Relaxed structures: HfZr2AlC4

In HfZr2AlC4, every Zr atom was replaced by Ti, Nb or Ta. Each began in the structure of HfZr2AlC4, and the atoms and the lattice relaxed within its symmetry.

HfZr2AlC4 (Pmmm), relaxed in LAK (VASP):
{"group": "Pmmm", "cell": {"a": 3.292, "b": 4.64, "c": 6.54}, "sites": [["Al", "1a", 0, 0, 0], ["C", "1e", 0, 0.5, 0], ["C", "1g", 0, 0.5, 0.5], ["C", "2s", 0.5, 0, 0.2479], ["Hf", "1c", 0, 0, 0.5], ["Zr", "2t", 0.5, 0.5, 0.244]]}

HfTi2AlC4 (Pmmm), relaxed in PBEsol (our DFT code):
{"group": "Pmmm", "cell": {"a": 3.103, "b": 4.431, "c": 6.108}, "sites": [["Al", "1a", 0, 0, 0], ["C", "1e", 0, 0.5, 0], ["C", "1g", 0, 0.5, 0.5], ["C", "2s", 0.5, 0, 0.24], ["Hf", "1c", 0, 0, 0.5], ["Ti", "2t", 0.5, 0.5, 0.2431]]}

HfTi2AlC4 (Pmmm), relaxed in LAK (VASP):
{"group": "Pmmm", "cell": {"a": 3.134, "b": 4.487, "c": 6.182}, "sites": [["Al", "1a", 0, 0, 0], ["C", "1e", 0, 0.5, 0], ["C", "1g", 0, 0.5, 0.5], ["C", "2s", 0.5, 0, 0.2393], ["Hf", "1c", 0, 0, 0.5], ["Ti", "2t", 0.5, 0.5, 0.2424]]}

HfNb2AlC4 (Pmmm), relaxed in PBEsol (our DFT code):
{"group": "Pmmm", "cell": {"a": 3.15, "b": 4.465, "c": 6.244}, "sites": [["Al", "1a", 0, 0, 0], ["C", "1e", 0, 0.5, 0], ["C", "1g", 0, 0.5, 0.5], ["C", "2s", 0.5, 0, 0.2385], ["Hf", "1c", 0, 0, 0.5], ["Nb", "2t", 0.5, 0.5, 0.2447]]}

HfNb2AlC4 (Pmmm), relaxed in LAK (VASP):
{"group": "Pmmm", "cell": {"a": 3.181, "b": 4.51, "c": 6.317}, "sites": [["Al", "1a", 0, 0, 0], ["C", "1e", 0, 0.5, 0], ["C", "1g", 0, 0.5, 0.5], ["C", "2s", 0.5, 0, 0.2378], ["Hf", "1c", 0, 0, 0.5], ["Nb", "2t", 0.5, 0.5, 0.2429]]}

HfTa2AlC4 (Pmmm), relaxed in PBEsol (our DFT code):
{"group": "Pmmm", "cell": {"a": 3.145, "b": 4.453, "c": 6.242}, "sites": [["Al", "1a", 0, 0, 0], ["C", "1e", 0, 0.5, 0], ["C", "1g", 0, 0.5, 0.5], ["C", "2s", 0.5, 0, 0.2381], ["Hf", "1c", 0, 0, 0.5], ["Ta", "2t", 0.5, 0.5, 0.2444]]}

HfTa2AlC4 (Pmmm), relaxed in LAK (VASP):
{"group": "Pmmm", "cell": {"a": 3.173, "b": 4.493, "c": 6.307}, "sites": [["Al", "1a", 0, 0, 0], ["C", "1e", 0, 0.5, 0], ["C", "1g", 0, 0.5, 0.5], ["C", "2s", 0.5, 0, 0.2373], ["Hf", "1c", 0, 0, 0.5], ["Ta", "2t", 0.5, 0.5, 0.2428]]}

HfTi2AlC4 (Pmmm), held on the lattice of HfZr2AlC4, relaxed in r2SCAN (our DFT code):
{"group": "Pmmm", "cell": {"a": 3.275, "b": 4.614, "c": 6.51}, "sites": [["Al", "1a", 0, 0, 0], ["C", "1e", 0, 0.5, 0], ["C", "1g", 0, 0.5, 0.5], ["C", "2s", 0.5, 0, 0.2461], ["Hf", "1c", 0, 0, 0.5], ["Ti", "2t", 0.5, 0.5, 0.2419]]}

HfTi2AlC4 (Pmmm), held on the lattice of HfZr2AlC4, relaxed in PBEsol (our DFT code):
{"group": "Pmmm", "cell": {"a": 3.252, "b": 4.582, "c": 6.457}, "sites": [["Al", "1a", 0, 0, 0], ["C", "1e", 0, 0.5, 0], ["C", "1g", 0, 0.5, 0.5], ["C", "2s", 0.5, 0, 0.2459], ["Hf", "1c", 0, 0, 0.5], ["Ti", "2t", 0.5, 0.5, 0.2427]]}

HfTi2AlC4 (Pmmm), held on the lattice of HfZr2AlC4, relaxed in LAK (VASP):
{"group": "Pmmm", "cell": {"a": 3.292, "b": 4.64, "c": 6.54}, "sites": [["Al", "1a", 0, 0, 0], ["C", "1e", 0, 0.5, 0], ["C", "1g", 0, 0.5, 0.5], ["C", "2s", 0.5, 0, 0.2451], ["Hf", "1c", 0, 0, 0.5], ["Ti", "2t", 0.5, 0.5, 0.2419]]}
